Relaxed structures: GaAl2P2Sb

In GaAl2P2Sb, one Sb atom in 5 was replaced by Se, Sn or Bi. All runs used one cell of 30 atoms, in which the atoms and the lattice relaxed.

Se substituting for Sb in GaAl2P2Sb (Imm2), 1 in 5, relaxed in r2SCAN:
30
Lattice="3.9936 7.9808 0 7.9904 -3.992 0 1.9984 -5.9864 -8.5556" pbc="T T T"
Se 9.987 -0.002 -7.155
Sb 9.941 -7.952 -7.139
Sb 5.965 -4.068 -7.114
Sb 10.016 -3.916 -7.114
Sb 6.04 -0.032 -7.139
Ga 3.948 -3.986 -5.483
Ga 7.99 -3.992 -5.503
Ga 4.042 -0.006 -5.483
Ga 8.004 -0.006 -5.471
Ga 11.971 0.003 -5.471
P 7.962 -5.978 -4.179
P 3.995 -1.996 -4.17
P 8.018 -2.006 -4.179
P 3.988 1.996 -4.174
P 7.996 1.993 -4.174
Al 1.987 -2.009 -2.873
Al 6.003 -1.983 -2.873
Al 10 -2.009 -2.838
Al 5.992 1.994 -2.848
Al 9.975 2.006 -2.838
P 2.002 -0.028 -1.525
P 5.98 -0.01 -1.522
P 9.987 -0.002 -1.536
P 6.004 3.999 -1.522
P 9.982 4.016 -1.525
Al 7.99 -3.992 -0.227
Al 3.991 -0.097 -0.207
Al 7.989 0.061 -0.229
Al 3.995 3.928 -0.229
Al 7.993 4.085 -0.207

Se substituting for Sb in GaAl2P2Sb (Imm2), 1 in 5, relaxed in PBEsol:
30
Lattice="3.9888 7.9623 0 7.9722 -3.9785 0 1.9917 -5.9704 -8.5288" pbc="T T T"
Sb 9.918 -7.923 -7.12
Sb 5.948 -4.056 -7.087
Sb 9.997 -3.901 -7.087
Sb 6.026 -0.034 -7.12
Se 9.967 0.003 -7.115
Ga 3.934 -3.973 -5.461
Ga 7.972 -3.978 -5.483
Ga 4.038 -0.005 -5.461
Ga 7.989 -0.005 -5.458
Ga 11.944 0.01 -5.458
P 7.94 -5.959 -4.167
P 3.986 -1.989 -4.156
P 8.005 -1.998 -4.167
P 3.982 1.994 -4.165
P 7.979 1.989 -4.165
Al 1.98 -2.004 -2.866
Al 5.993 -1.974 -2.866
Al 9.981 -2.002 -2.828
Al 5.981 1.992 -2.841
Al 9.952 2.007 -2.828
P 1.999 -0.03 -1.52
P 5.965 -0.007 -1.518
P 9.967 0.003 -1.535
P 5.996 3.991 -1.518
P 9.962 4.014 -1.52
Al 7.972 -3.978 -0.228
Al 3.982 -0.096 -0.203
Al 7.973 0.071 -0.234
Al 3.988 3.913 -0.234
Al 7.979 4.08 -0.203

Sn substituting for Sb in GaAl2P2Sb (Imm2), 1 in 5, relaxed in r2SCAN:
30
Lattice="4.003 7.9935 0 8.0048 -3.9961 0 2.0009 -5.9948 -8.6637" pbc="T T T"
Sb 9.984 -7.993 -7.192
Sb 6.004 -4.013 -7.211
Sb 10.006 -3.98 -7.211
Sb 6.026 0 -7.192
Sn 10.006 0.001 -7.214
Ga 4 -4.001 -5.548
Ga 8.005 -3.996 -5.542
Ga 4.005 0.005 -5.548
Ga 8.062 0.004 -5.537
Ga 11.951 -0.002 -5.537
P 8.015 -5.994 -4.212
P 4.002 -1.998 -4.218
P 7.995 -1.999 -4.212
P 4.007 1.991 -4.207
P 8.001 2.006 -4.207
Al 1.999 -1.993 -2.891
Al 6.006 -2.003 -2.891
Al 10.001 -2 -2.901
Al 6.004 1.999 -2.898
Al 10.012 2.002 -2.901
P 1.997 0.01 -1.565
P 6.017 0.005 -1.57
P 10.006 0.001 -1.56
P 5.991 3.992 -1.57
P 10.011 3.987 -1.565
Al 4.008 -0.028 -0.255
Al 8 4.025 -0.255
Al 8.005 -3.996 -0.229
Al 8.005 -0.002 -0.229
Al 4.003 3.999 -0.229

Sn substituting for Sb in GaAl2P2Sb (Imm2), 1 in 5, relaxed in PBEsol:
30
Lattice="3.9931 7.9686 0 7.9845 -3.9834 0 1.9957 -5.976 -8.6456" pbc="T T T"
Sb 9.955 -7.969 -7.171
Sb 5.99 -4.001 -7.196
Sb 9.979 -3.966 -7.196
Sb 6.014 0.002 -7.171
Sn 9.981 0.001 -7.198
Ga 3.991 -3.988 -5.537
Ga 7.985 -3.983 -5.529
Ga 3.994 0.004 -5.537
Ga 8.045 0.004 -5.522
Ga 11.917 -0.003 -5.522
P 7.996 -5.975 -4.205
P 3.992 -1.992 -4.212
P 7.973 -1.992 -4.205
P 3.996 1.984 -4.201
P 7.982 2.001 -4.201
Al 1.995 -1.985 -2.885
Al 5.99 -1.998 -2.885
Al 9.975 -1.994 -2.896
Al 5.989 1.993 -2.893
Al 9.988 1.995 -2.896
P 1.992 0.011 -1.561
P 6.003 0.005 -1.569
P 9.981 0.001 -1.558
P 5.974 3.98 -1.569
P 9.986 3.974 -1.561
Al 4 -0.03 -0.257
Al 7.978 4.015 -0.257
Al 7.985 -3.983 -0.228
Al 7.986 -0.004 -0.228
Al 3.992 3.989 -0.228

Bi substituting for Sb in GaAl2P2Sb (Imm2), 1 in 5, relaxed in r2SCAN:
30
Lattice="4.0371 8.0716 0 8.0741 -4.0358 0 2.0185 -6.0537 -8.5536" pbc="T T T"
Sb 10.102 -8.077 -7.115
Sb 6.061 -4.025 -7.115
Sb 10.087 -4.047 -7.115
Sb 6.046 0.005 -7.115
Bi 10.093 0 -7.122
Ga 4.044 -4.036 -5.491
Ga 8.074 -4.036 -5.487
Ga 4.03 0 -5.491
Ga 8.038 0.002 -5.459
Ga 12.148 -0.002 -5.459
P 8.083 -6.05 -4.156
P 4.037 -2.018 -4.165
P 8.065 -2.022 -4.156
P 4.039 2.009 -4.156
P 8.073 2.027 -4.156
Al 2.024 -2.013 -2.855
Al 6.05 -2.023 -2.855
Al 10.088 -2.012 -2.861
Al 6.056 2.018 -2.859
Al 10.098 2.012 -2.861
P 2.014 0.01 -1.546
P 6.065 0.002 -1.547
P 10.093 0 -1.537
P 6.046 4.034 -1.547
P 10.097 4.026 -1.546
Al 8.074 -4.036 -0.218
Al 4.04 0.04 -0.249
Al 8.075 -0.007 -0.215
Al 4.037 4.043 -0.215
Al 8.071 3.996 -0.249

Bi substituting for Sb in GaAl2P2Sb (Imm2), 1 in 5, relaxed in PBEsol:
30
Lattice="4.0293 8.0517 0 8.0586 -4.0258 0 2.0146 -6.0388 -8.527" pbc="T T T"
Sb 10.083 -8.058 -7.09
Sb 6.05 -4.014 -7.09
Sb 10.067 -4.037 -7.09
Sb 6.034 0.006 -7.09
Bi 10.073 0 -7.099
Ga 4.037 -4.026 -5.471
Ga 8.059 -4.026 -5.465
Ga 4.022 0 -5.471
Ga 8.021 0.003 -5.436
Ga 12.126 -0.003 -5.436
P 4.029 -2.013 -4.154
P 8.069 -6.035 -4.143
P 8.049 -2.017 -4.143
P 4.031 2.003 -4.143
P 8.057 2.023 -4.143
Al 10.068 -2.007 -2.853
Al 6.044 2.013 -2.851
Al 10.079 2.007 -2.853
Al 2.021 -2.007 -2.846
Al 6.037 -2.019 -2.846
P 2.01 0.011 -1.544
P 6.055 0.002 -1.545
P 10.073 0 -1.533
P 6.033 4.024 -1.545
P 10.078 4.015 -1.544
Al 4.033 0.043 -0.253
Al 8.055 3.983 -0.253
Al 8.059 -4.026 -0.221
Al 8.059 -0.008 -0.217
Al 4.029 4.034 -0.217
